Computed properties of Rb3ScAl2Sb3H3 (R3)

Rb3ScAl2Sb3H3 was modelled from RbGaSbH (P3m1) by replacing Ga by Sc, then replacing 66.7% of the Sc by Al in an ordered pattern.

The geometry is from HSE06 (our DFT code, 420 eV cutoff) under symmetry constraints. Values from r2SCAN (our DFT code) and the machine-learned potential PET-OMat-S follow a separate relaxation.

Computing times, on virtual CPUs of a shared AMD EPYC server
Method | k-points | One run
HSE06 (our DFT code) | 4×4×4 | 2 min on 2 CPUs
r2SCAN (our DFT code) | 4×4×4 | 56 s on 1 CPU
r2SCAN+D3(BJ)-ATM (our DFT code) | 4×4×4 | 53 s on 1 CPU
r2SCAN0 (VASP) | 2×2×2 | not given
PET-OMat-S | n/a | under 1 s on 1 CPU
One run is the wall time to compute the 12-atom cell from scratch, at fixed geometry with those k-points, plus any analysis of its bands, orbitals and charges, which differs between methods. Semilocal runs correct the energies, forces and stresses of r2SCAN0 (VASP) for a coarse k-mesh, and a single run's time leaves them out.

Spin-orbit coupling is left out of the properties listed below, though the crystal holds Sb.

{"space_group": "R3 (No. 146, hexagonal axes)", "abc_angstrom": [7.87, 7.87, 19.181], "angles": [90, 90, 120], "sites": [["H", "3a", 0, 0, 0.2854], ["H", "3a", 0, 0, 0.6099], ["H", "3a", 0, 0, 0.9442], ["Sc", "3a", 0, 0, 0.1872], ["Al", "3a", 0, 0, 0.5239], ["Al", "3a", 0, 0, 0.858], ["Rb", "9b", 0.3347, 0.0044, 0.003], ["Sb", "9b", 0.6516, 0.0004, 0.149]]}

Property | HSE06 | r2SCAN | PET-OMat-S
Band gap (eV) | 2.33 | 1.97 | n/a
Formation energy (eV/atom) | −0.461 | −0.506 | −0.367
Volume per atom (Å³) | 28.58 | 28.38 | 29.30
Bulk modulus (GPa) | n/a | n/a | 21
Harmonic-mean electron mass (m_e) | n/a | 0.733 | n/a

GAM in the program VASP disagrees on the formation energy, giving −0.066 eV/atom. r2SCAN0 typically makes a semiconductor's gap 0.7 eV too wide. The hybrid r2SCAN0 in the program VASP disagrees on the band gap, giving 3.21 eV.

At 0 K, HSE06 finds no imaginary vibration at the zone centre. Its HSE06 energy of mixing from RbScSbH and RbAlSbH in the P3m1 structure is +18 meV/atom.